Relaxed structures: CoZnO2

In CoZnO2, one Co atom in 7 was replaced by Cr or Cu. All runs used one cell of 28 atoms, in which the atoms and the lattice relaxed.

Cr substituting for Co in CoZnO2 (R-3m), 1 in 7, spin-polarized, not the ground state, relaxed in PBEsol (VASP):
{"group": "R-3", "cell": {"a": 7.791, "c": 15.068}, "sites": [["Co", "18f", 0.0432, 0.8115, 0.6663], ["Cr", "3a", 0, 0, 0], ["O", "6c", 0, 0, 0.2474], ["O", "18f", 0.0478, 0.8187, 0.9206], ["O", "18f", 0.0484, 0.8077, 0.4187], ["Zn", "3b", 0, 0, 0.5], ["Zn", "18f", 0.0462, 0.8067, 0.1674]]}
